Relaxed structures: Sn2Ge3Te5

One point defect at a time was put into Sn2Ge3Te5: Te interstitial; Cu interstitial. The perfect cell has 40 atoms. Its lattice was held, and the atoms relaxed.

Sn2Ge3Te5 (Cm), relaxed in r2SCAN:
{"group": "Cm", "cell": {"a": 7.886, "b": 4.302, "c": 17.818, "beta": 96.36}, "sites": [["Ge", "2a", 0.085, 0.5, 0.804], ["Ge", "2a", 0.288, 0.5, 0.3989], ["Ge", "2a", 0.4824, 0.5, 0.9939], ["Sn", "2a", 0.2017, 0, 0.6014], ["Sn", "2a", 0.4006, 0, 0.1967], ["Te", "2a", 0.0367, 0.5, 0.5004], ["Te", "2a", 0.1407, 0, 0.31], ["Te", "2a", 0.2346, 0.5, 0.096], ["Te", "2a", 0.3363, 0, 0.9052], ["Te", "2a", 0.441, 0.5, 0.7144]]}

A neutral Te interstitial in Sn2Ge3Te5 (Cm), 40-atom cell, relaxed in r2SCAN:
41
Lattice="0 -8.6048 0 -7.8856 -4.3024 0.0329 1.899 4.3024 -17.7162" pbc="T T T"
Ge -2.081 -6.423 -17.676
Ge -2.081 -2.182 -17.676
Te -4.329 -6.455 -16.017
Te -0.49 -4.302 -16.024
Te -4.329 -2.15 -16.017
Te -0.423 0 -16.032
Sn 0.748 -2.168 -14.259
Sn 0.748 2.169 -14.259
Sn -3.292 -4.302 -14.235
Sn -3.264 0 -14.226
Te -1.537 -6.41 -12.365
Te -5.724 -4.302 -12.424
Te -1.537 -2.194 -12.365
Te -5.618 -8.605 -12.309
Ge -0.565 0 -10.871
Ge -0.591 -4.302 -10.714
Ge -4.711 -6.333 -10.641
Ge -4.711 -2.271 -10.641
Te -3.118 0 -9.802
Te -2.891 -4.302 -9.032
Te -6.77 -6.456 -8.742
Te -6.77 -2.149 -8.742
Te -2.175 0 -7.262
Sn -5.564 -4.302 -6.989
Sn -5.488 -8.605 -6.942
Sn -1.472 -5.881 -6.752
Sn -1.472 -2.724 -6.752
Te -3.844 -6.342 -4.866
Te -3.844 -2.263 -4.866
Te 0.222 0 -4.876
Te 0.399 -4.302 -4.691
Ge -2.83 -8.605 -3.358
Ge -6.646 -10.857 -3.176
Ge -6.646 -6.352 -3.176
Ge -2.915 -4.302 -3.218
Te -4.948 -8.605 -1.574
Te -1.081 -6.487 -1.604
Te -1.081 -2.118 -1.604
Te -5.04 -4.302 -1.49
Ge -0.176 -8.605 -0.008
Ge -0.147 -4.302 -0.041

A neutral Te interstitial in Sn2Ge3Te5 (Cm), 40-atom cell, relaxed in PBEsol:
41
Lattice="0 -8.5378 0 -7.4963 -4.2689 0.1315 2.0273 4.2689 -17.5804" pbc="T T T"
Ge -1.654 -6.362 -17.491
Ge -1.654 -2.176 -17.491
Te -4.002 -6.403 -15.867
Te -0.278 -4.269 -15.939
Te -4.002 -2.135 -15.867
Te -0.28 0 -15.938
Sn -2.753 -4.269 -14.087
Sn 0.947 -2.153 -14.124
Sn 0.947 2.153 -14.124
Sn -2.826 0 -14.039
Te -5.187 -4.269 -12.323
Te -1.373 -6.364 -12.216
Te -1.373 -2.174 -12.216
Te -5.229 -8.538 -12.144
Ge 0.002 0 -10.7
Ge -0.251 -4.269 -10.569
Ge -4.099 -6.248 -10.526
Ge -4.099 -2.29 -10.526
Te -2.635 0 -9.825
Te -6.354 -6.37 -8.75
Te -2.607 -4.269 -8.838
Te -6.354 -2.168 -8.75
Te -2.617 -8.538 -7.128
Sn -5.12 -4.269 -6.801
Sn -5.526 -8.538 -6.703
Sn -1.222 -6.044 -6.625
Sn -1.222 -2.494 -6.625
Te 0.115 0 -4.88
Te -3.733 -6.301 -4.773
Te -3.733 -2.237 -4.773
Te 0.052 -4.269 -4.429
Ge -2.566 -8.538 -3.223
Ge -2.625 -4.269 -3.139
Ge -6.242 -10.798 -3.033
Ge -6.242 -6.278 -3.033
Te -1.138 -6.462 -1.563
Te -1.138 -2.076 -1.563
Te -4.818 -8.538 -1.513
Te -4.88 -4.269 -1.422
Ge -0.001 -4.269 -0.018
Ge -7.478 -4.269 0.123

A neutral Cu interstitial in Sn2Ge3Te5 (Cm), 40-atom cell, relaxed in r2SCAN (doubtful: the result may have an error that comes from the set-up or the analysis):
41
Lattice="0 -8.6048 0 -7.8856 -4.3024 0.0329 1.899 4.3024 -17.7162" pbc="T T T"
Ge -5.689 -4.302 -17.576
Ge -1.705 -2.121 -17.642
Ge -1.705 2.121 -17.642
Te -4.65 -6.463 -16.114
Te -0.706 -4.302 -16.132
Te -4.65 -2.142 -16.114
Te -0.663 0 -16.115
Sn -2.983 -4.302 -14.146
Sn 0.956 -2.159 -14.126
Sn -2.972 0 -14.108
Sn 0.956 2.159 -14.126
Te -5.79 -8.605 -12.352
Te -1.849 -6.447 -12.365
Te -5.794 -4.302 -12.357
Te -1.849 -2.157 -12.365
Ge -4.053 -6.457 -10.56
Ge -0.104 -4.302 -10.619
Ge -4.053 -2.147 -10.56
Ge -0.111 0 -10.624
Te 0.914 -2.151 -9.056
Te 0.914 2.151 -9.056
Te -3.055 -4.302 -9.036
Te -3.037 0 -9.006
Sn -5.434 -4.302 -7.172
Sn -5.338 -8.605 -7.029
Sn -1.361 -6.433 -7.017
Sn -1.361 -2.172 -7.017
Te -0.262 0 -5.292
Cu -2.895 -8.605 -5.161
Te -4.252 -6.383 -5.211
Te -0.27 -4.302 -5.182
Te -4.252 -2.222 -5.211
Ge -2.459 -4.302 -3.395
Ge -6.396 -10.748 -3.34
Ge -6.396 -6.461 -3.34
Ge -2.661 -8.605 -2.835
Te -5.369 -8.605 -1.774
Te -5.389 -4.302 -1.795
Te -1.438 -6.417 -1.734
Te -1.438 -2.188 -1.734
Ge -7.534 -4.302 0.012

A neutral Cu interstitial in Sn2Ge3Te5 (Cm), 40-atom cell, relaxed in PBEsol (doubtful: the result may have an error that comes from the set-up or the analysis):
41
Lattice="0 -8.5378 0 -7.4963 -4.2689 0.1315 2.0273 4.2689 -17.5804" pbc="T T T"
Ge -1.608 -2.128 -17.483
Ge -1.608 2.128 -17.483
Ge -5.346 0 -17.429
Ge -5.355 -4.269 -17.333
Te -4.081 -6.414 -15.959
Te -0.337 -4.269 -16.039
Te -4.081 -2.124 -15.959
Te -0.345 0 -16.019
Sn 0.985 -2.134 -14.005
Sn 0.985 2.134 -14.005
Sn -2.769 -4.269 -13.947
Sn -2.764 0 -13.935
Te -5.229 -8.538 -12.165
Te -1.482 -6.402 -12.232
Te -5.232 -4.269 -12.166
Te -1.482 -2.136 -12.232
Ge -0.168 -4.269 -10.514
Ge -0.189 0 -10.463
Ge -3.908 -6.417 -10.395
Ge -3.908 -2.121 -10.395
Te -2.625 -4.269 -8.962
Te -6.398 -6.415 -8.895
Te -6.398 -2.122 -8.895
Te -2.644 0 -8.917
Sn -5.078 -4.269 -7.039
Sn -1.304 -6.37 -6.89
Sn -1.304 -2.168 -6.89
Sn -5.117 -8.538 -6.825
Cu -2.518 -8.538 -5.212
Te 0.076 0 -5.175
Te -3.849 -6.313 -5.106
Te -0.043 -4.269 -5.095
Te -3.849 -2.225 -5.106
Ge -2.484 -4.269 -3.263
Ge -6.223 -10.674 -3.184
Ge -6.223 -6.401 -3.184
Ge -2.479 -8.538 -2.855
Te -4.983 -8.538 -1.665
Te -1.187 -6.373 -1.734
Te -4.953 -4.269 -1.716
Te -1.187 -2.165 -1.734
